Relaxed structures: Hf3ZrS8

In Hf3ZrS8, a fraction x of the Hf atoms was replaced by Ti. Every composition used one cell of 12 atoms with 3 of these sites, and the atoms and the lattice relaxed.

Hf3ZrS8 (P2/m), relaxed in LDA (SIESTA):
{"group": "P2/m", "cell": {"a": 6.17, "b": 3.562, "c": 11.267, "beta": 90.02}, "sites": [["Hf", "1a", 0, 0, 0], ["Hf", "1e", 0.5, 0.5, 0], ["Hf", "1h", 0.5, 0.5, 0.5], ["S", "2m", 0.3334, 0, 0.1281], ["S", "2m", 0.3364, 0, 0.6291], ["S", "2n", 0.1666, 0.5, 0.8718], ["S", "2n", 0.1697, 0.5, 0.3702], ["Zr", "1c", 0, 0, 0.5]]}

Hf2TiZrS8 (P2/m), relaxed in LDA (SIESTA):
{"group": "P2/m", "cell": {"a": 6.084, "b": 3.513, "c": 11.164, "beta": 90.06}, "sites": [["Hf", "1e", 0.5, 0.5, 0], ["Hf", "1h", 0.5, 0.5, 0.5], ["S", "2m", 0.3232, 0, 0.1275], ["S", "2m", 0.3365, 0, 0.6325], ["S", "2n", 0.1565, 0.5, 0.8753], ["S", "2n", 0.1693, 0.5, 0.3671], ["Ti", "1a", 0, 0, 0], ["Zr", "1c", 0, 0, 0.5]]}

HfTi2ZrS8 (P2/m), relaxed in LDA (SIESTA):
{"group": "P2/m", "cell": {"a": 5.992, "b": 3.46, "c": 11.074, "beta": 90.25}, "sites": [["Hf", "1e", 0.5, 0.5, 0], ["S", "2m", 0.3239, 0, 0.1306], ["S", "2m", 0.3471, 0, 0.6287], ["S", "2n", 0.1558, 0.5, 0.8721], ["S", "2n", 0.1793, 0.5, 0.3677], ["Ti", "1a", 0, 0, 0], ["Ti", "1h", 0.5, 0.5, 0.5], ["Zr", "1c", 0, 0, 0.5]]}

Ti3ZrS8 (P2/m), relaxed in PBE+D3(BJ) (GPAW):
{"group": "P2/m", "cell": {"a": 5.951, "b": 3.436, "c": 11.084, "beta": 90.1}, "sites": [["S", "2m", 0.3339, 0, 0.126], ["S", "2m", 0.3463, 0, 0.6309], ["S", "2n", 0.1664, 0.5, 0.8736], ["S", "2n", 0.1795, 0.5, 0.3652], ["Ti", "1a", 0, 0, 0], ["Ti", "1e", 0.5, 0.5, 0], ["Ti", "1h", 0.5, 0.5, 0.5], ["Zr", "1c", 0, 0, 0.5]]}

Ti3ZrS8 (P2/m), relaxed in LDA (SIESTA):
{"group": "P2/m", "cell": {"a": 5.89, "b": 3.401, "c": 10.952, "beta": 90.1}, "sites": [["S", "2m", 0.3339, 0, 0.1274], ["S", "2m", 0.3467, 0, 0.6324], ["S", "2n", 0.1665, 0.5, 0.8723], ["S", "2n", 0.18, 0.5, 0.3635], ["Ti", "1a", 0, 0, 0], ["Ti", "1e", 0.5, 0.5, 0], ["Ti", "1h", 0.5, 0.5, 0.5], ["Zr", "1c", 0, 0, 0.5]]}
